Ni4IrPdGe2 (P-4m2)

This crystal was derived from Fe4IrCoGe2 (P-4m2) by replacing Co by Pd, then replacing Fe by Ni.

How was it computed?
Our DFT code relaxed the cell in PBEsol, with our DFT code's soft PAW datasets, plane waves to 420 eV, Gaussian smearing of 0.1 eV. A copy was also relaxed with the hybrid HSE06 (our DFT code) and the machine-learned potential SevenNet-l3i5.

Computing times, on virtual CPUs of a shared AMD EPYC server
Method | k-points | One run
PBEsol (our DFT code) | 9×9×6 | 58 s on 1 CPU
mBEEF (VASP) | 9×9×6 | not given
HSE06 (our DFT code) | 7×7×5 | 76 s on 4 CPUs
HSE03 (our DFT code) | 7×7×5 | 93 s on 4 CPUs
SevenNet-l3i5 | n/a | under 1 s on 1 CPU
One run is the wall time to compute the 8-atom cell from scratch, at fixed geometry with those k-points, plus any analysis of its bands, orbitals and charges, which differs between methods.

A machine-learned potential finds that this structure, once disturbed, distorts and gains at least 24 meV per atom. The properties listed below are for a state with no moment on Ni. HSE06 tends to make a metal's bands too wide and its moments too large, so a GGA is often nearer to measurement. The density of states is a broadened average over interpolated bands, and can be 20% or more from the value at the Fermi level itself.

Where are the atoms?
The crystal is tetragonal (P-4m2). Its primitive cell in POSCAR format:
Ni4IrPdGe2
1.0
3.7351 0 0
0 3.7351 0
0 0 6.9743
Ni Pd Ge Ir
4 1 2 1
Direct
0 0 0
0.5 0.5 0.5
0 0.5 0.2536
0.5 0 0.7464
0.5 0.5 0
0 0.5 0.7494
0.5 0 0.2506
0 0 0.5

What is known of its stability?
At 0 K, SevenNet-l3i5 finds it unstable, with imaginary vibration in a supercell of 32 atoms (down to 71i cm⁻¹).

What does the calculation predict?
Property | Method and value
Formation energy (eV/atom) | PBEsol gives −0.236, HSE06 gives −0.234, SevenNet-l3i5 gives −0.190
Volume per atom (Å³) | PBEsol gives 12.16, HSE06 gives 12.23, SevenNet-l3i5 gives 12.87
Bulk modulus (GPa) | SevenNet-l3i5 gives 178
Density of states at E_F (states/eV per atom) | PBEsol gives 1.01, HSE06 gives 0.59

It has no band gap in PBEsol, and the states at the Fermi level are mainly Ni d. It has none in HSE06 or HSE03 either. r2SCAN in our DFT code has no result, as it relaxes the parent to another structure. r2SCAN in the program GPAW has no result, as it didn't converge within the allowed steps.